Relaxed structures: TaNb3AsP3

In TaNb3AsP3, one P atom in 12 (site 5 of 6) was replaced by N, Ge or Sb. All runs used one cell of 32 atoms, in which the atoms and the lattice relaxed.

N substituting for P (site 5 of 6) in TaNb3AsP3 (Cm), 1 in 12, relaxed in r2SCAN:
32
Lattice="0.0001 -6.6672 0.0002 -7.6249 -1.6667 0.0012 -1.195 -1.6666 -10.0692" pbc="T T T"
As -1.946 -4.996 -9.454
As -1.85 -8.338 -9.422
P -5.163 -8.324 -8.83
P -5.165 -5.01 -8.828
Nb -7.662 -8.235 -8.693
Nb -7.662 -5.098 -8.695
Nb -3.38 -6.677 -8.148
Nb -3.397 -3.323 -8.139
N -7.35 -6.669 -6.91
P -7.318 -3.334 -6.927
Nb -5.599 -8.24 -6.359
Nb -5.606 -5.097 -6.359
P -2.988 -5.001 -6.295
P -2.953 -1.665 -6.274
Ta -1.08 -6.592 -5.745
Ta -1.087 -3.405 -5.74
As -5.145 -3.334 -4.466
As -5.129 -6.668 -4.366
Nb -3.252 -4.993 -3.771
P -0.738 -5 -3.812
Nb -3.25 -1.675 -3.773
P -0.757 -1.666 -3.85
Nb -6.61 -8.346 -3.093
Nb -6.607 -4.989 -3.097
P -2.913 -6.669 -1.905
P -2.913 -3.331 -1.907
Ta -1.109 -5.009 -1.327
Ta -1.108 -1.658 -1.334
P -6.196 -6.666 -1.198
P -6.192 -3.335 -1.201
Nb -4.357 -5 -0.635
Nb -4.369 -1.668 -0.622

N substituting for P (site 5 of 6) in TaNb3AsP3 (Cm), 1 in 12, relaxed in PBEsol (doubtful: it relaxed to a cell whose proportions differ from the given one's by over 8%):
32
Lattice="0.0001 -6.6317 0.0002 -7.5506 -1.6579 -0.0259 -1.2191 -1.6576 -9.9875" pbc="T T T"
As -1.958 -4.968 -9.383
As -1.853 -8.294 -9.345
P -5.138 -8.281 -8.779
P -5.138 -4.983 -8.776
Nb -7.616 -8.187 -8.643
Nb -7.616 -5.075 -8.645
Nb -3.377 -6.643 -8.089
Nb -3.396 -3.304 -8.079
N -7.3 -6.633 -6.879
P -7.265 -3.315 -6.899
Nb -5.57 -8.19 -6.326
Nb -5.578 -5.076 -6.326
P -2.994 -4.975 -6.253
P -2.949 -1.655 -6.233
Ta -1.094 -6.552 -5.699
Ta -1.101 -3.391 -5.694
As -5.11 -3.316 -4.455
As -5.089 -6.633 -4.346
P -0.74 -4.973 -3.779
Nb -3.234 -1.668 -3.75
P -0.757 -1.657 -3.825
Nb -3.237 -4.964 -3.747
Nb -6.556 -8.303 -3.085
Nb -6.554 -4.961 -3.09
P -2.898 -6.634 -1.902
P -2.895 -3.313 -1.901
Ta -1.109 -4.985 -1.315
Ta -1.107 -1.647 -1.324
P -6.139 -6.629 -1.209
P -6.134 -3.318 -1.211
Nb -4.319 -4.973 -0.645
Nb -4.332 -1.659 -0.63

Ge substituting for P (site 5 of 6) in TaNb3AsP3 (Cm), 1 in 12, relaxed in r2SCAN:
32
Lattice="-0.0011 -6.7811 0.0009 -7.6558 -1.6966 0.0019 -1.1993 -1.6942 -10.1197" pbc="T T T"
As -1.944 -8.474 -9.508
As -1.901 -5.087 -9.489
Nb -7.714 -8.517 -8.86
P -5.195 -8.476 -8.865
P -5.191 -5.085 -8.866
Nb -7.713 -5.047 -8.86
Nb -3.399 -6.775 -8.183
Nb -3.394 -3.394 -8.188
Ge -7.362 -6.781 -6.959
P -7.371 -3.392 -6.95
Nb -5.525 -8.516 -6.355
Nb -5.521 -5.048 -6.357
P -2.96 -5.083 -6.307
P -2.986 -1.696 -6.313
Ta -1.177 -6.813 -5.676
Ta -1.174 -3.356 -5.675
As -5.15 -6.781 -4.446
As -5.136 -3.392 -4.403
Nb -3.269 -5.091 -3.773
P -0.759 -5.085 -3.832
Nb -3.274 -1.691 -3.769
P -0.756 -1.694 -3.805
Nb -6.635 -8.472 -3.131
Nb -6.635 -5.091 -3.128
P -2.924 -6.78 -1.902
P -2.923 -3.392 -1.902
P -6.212 -6.783 -1.263
Ta -1.118 -5.081 -1.327
P -6.212 -3.39 -1.261
Ta -1.119 -1.702 -1.323
Nb -4.375 -5.086 -0.639
Nb -4.37 -1.695 -0.642

Ge substituting for P (site 5 of 6) in TaNb3AsP3 (Cm), 1 in 12, relaxed in PBEsol (doubtful: it relaxed to a cell whose proportions differ from the given one's by over 8%):
32
Lattice="-0.0005 -6.75 0.0003 -7.5775 -1.6881 -0.0274 -1.2254 -1.6871 -10.0309" pbc="T T T"
As -1.957 -8.435 -9.427
As -1.911 -5.064 -9.406
Nb -7.669 -8.481 -8.808
P -5.17 -8.438 -8.807
P -5.167 -5.062 -8.808
Nb -7.668 -5.02 -8.809
Nb -3.399 -6.745 -8.117
Nb -3.394 -3.379 -8.122
Ge -7.306 -6.749 -6.929
P -7.317 -3.377 -6.919
Nb -5.494 -8.48 -6.315
P -2.952 -5.06 -6.263
Nb -5.489 -5.02 -6.318
P -2.982 -1.689 -6.269
Ta -1.189 -6.784 -5.627
Ta -1.186 -3.34 -5.626
As -5.111 -6.749 -4.431
As -5.096 -3.376 -4.383
P -0.76 -5.062 -3.804
P -0.757 -1.687 -3.774
Nb -3.253 -5.068 -3.748
Nb -3.258 -1.682 -3.744
Nb -6.58 -8.433 -3.126
Nb -6.581 -5.068 -3.123
P -2.904 -6.749 -1.897
P -2.905 -3.376 -1.898
P -6.149 -6.752 -1.278
Ta -1.115 -5.056 -1.316
P -6.15 -3.374 -1.276
Ta -1.117 -1.694 -1.31
Nb -4.333 -1.688 -0.651
Nb -4.337 -5.063 -0.648

Sb substituting for P (site 5 of 6) in TaNb3AsP3 (Cm), 1 in 12, relaxed in r2SCAN:
32
Lattice="-0.0006 -6.8218 0.0004 -7.6832 -1.7061 0.0092 -1.1937 -1.705 -10.1541" pbc="T T T"
As -1.975 -8.523 -9.554
As -1.886 -5.12 -9.532
Nb -7.733 -8.624 -8.947
P -5.197 -8.539 -8.897
P -5.192 -5.105 -8.9
Nb -7.732 -5.02 -8.946
Nb -3.406 -6.81 -8.208
Nb -3.392 -3.422 -8.213
Sb -7.374 -6.821 -6.992
P -7.4 -3.413 -6.963
Nb -5.493 -8.623 -6.362
Nb -5.483 -5.023 -6.364
P -2.958 -5.112 -6.313
P -2.995 -1.708 -6.334
Ta -1.207 -3.333 -5.65
Ta -1.214 -6.897 -5.648
As -5.154 -6.821 -4.465
As -5.143 -3.413 -4.376
Nb -3.28 -5.123 -3.772
P -0.772 -5.116 -3.828
Nb -3.285 -1.7 -3.768
P -0.759 -1.705 -3.79
Nb -6.658 -8.517 -3.144
Nb -6.661 -5.127 -3.136
P -2.934 -6.82 -1.902
P -2.93 -3.413 -1.898
P -6.229 -6.826 -1.287
Ta -1.123 -5.11 -1.33
P -6.232 -3.407 -1.284
Ta -1.125 -1.713 -1.321
Nb -4.391 -5.117 -0.637
Nb -4.384 -1.705 -0.648

Sb substituting for P (site 5 of 6) in TaNb3AsP3 (Cm), 1 in 12, relaxed in PBEsol (doubtful: it relaxed to a cell whose proportions differ from the given one's by over 8%):
32
Lattice="-0.0008 -6.7917 0.0007 -7.6035 -1.6989 -0.0178 -1.217 -1.6969 -10.0623" pbc="T T T"
As -1.991 -8.484 -9.469
As -1.894 -5.097 -9.445
Nb -7.687 -8.59 -8.886
Nb -7.685 -4.994 -8.886
P -5.17 -8.502 -8.833
P -5.167 -5.08 -8.838
Nb -3.405 -6.778 -8.137
Nb -3.388 -3.407 -8.143
Sb -7.315 -6.791 -6.959
P -7.344 -3.398 -6.928
Nb -5.463 -8.589 -6.318
P -2.947 -5.088 -6.266
Nb -5.452 -4.997 -6.321
P -2.988 -1.7 -6.288
Ta -1.222 -6.867 -5.599
Ta -1.215 -3.318 -5.6
As -5.114 -6.791 -4.447
As -5.1 -3.398 -4.35
P -0.772 -5.093 -3.8
P -0.758 -1.697 -3.757
Nb -3.263 -5.102 -3.746
Nb -3.267 -1.691 -3.742
Nb -6.602 -8.478 -3.136
Nb -6.604 -5.106 -3.128
P -2.913 -6.79 -1.895
P -2.911 -3.399 -1.893
P -6.164 -6.797 -1.299
Ta -1.12 -5.086 -1.317
P -6.168 -3.391 -1.298
Ta -1.122 -1.707 -1.307
Nb -4.345 -1.698 -0.656
Nb -4.353 -5.095 -0.642
